Computed properties of GaAl3P2Sb2 (R3m)

The starting structure is that of AlSb (F-43m), with 1/4 of the Al replaced by Ga and 1/2 of the Sb replaced by P in one ordered arrangement.

Method
The geometry is from PBE (VASP, 450 eV cutoff) under symmetry constraints. Values from the machine-learned potential PET-OMAD-S+D3(BJ) follow a separate relaxation.

Computing times, on virtual CPUs of a shared server
Method | k-points | One run
PBE (VASP) | 8×8×8 | 1.8 min on 2 CPUs
revTPSS (VASP) | 8×8×8 | 8.4 min on 1 CPU
PET-OMAD-S+D3(BJ) | n/a | under 1 s on 1 CPU
One run is the wall time to compute the 8-atom cell from scratch, at fixed geometry with those k-points, plus any analysis of its bands, orbitals and charges, which differs between methods.

The formation energy's elemental references include orthorhombic P.

Properties
Method | Formation energy (eV/atom) | Bulk modulus (GPa) | Shear modulus (GPa)
PBE | −0.272 | 59 | 27
PET-OMAD-S+D3(BJ) | −0.171 | 66 | 30

Stability
At 0 K, PBE finds no imaginary vibration at the zone centre.

Structure
The crystal is trigonal (R3m). Its primitive cell in POSCAR format:
GaAl3P2Sb2
1.0
4.1514 0 0
-2.0757 -3.5952 0
0 2.3968 -13.5982
Al P Ga Sb
3 2 1 2
Direct
0.9999 0.9997 0.9996
0.7418 0.4836 0.2254
0.4998 0.9996 0.4995
0.6834 0.3668 0.0502
0.9415 0.883 0.8245
0.2576 0.5151 0.7727
0.4343 0.8685 0.3028
0.1918 0.3836 0.5754

Ga has 3 P at 2.50 and 1 Sb at 2.68 Å.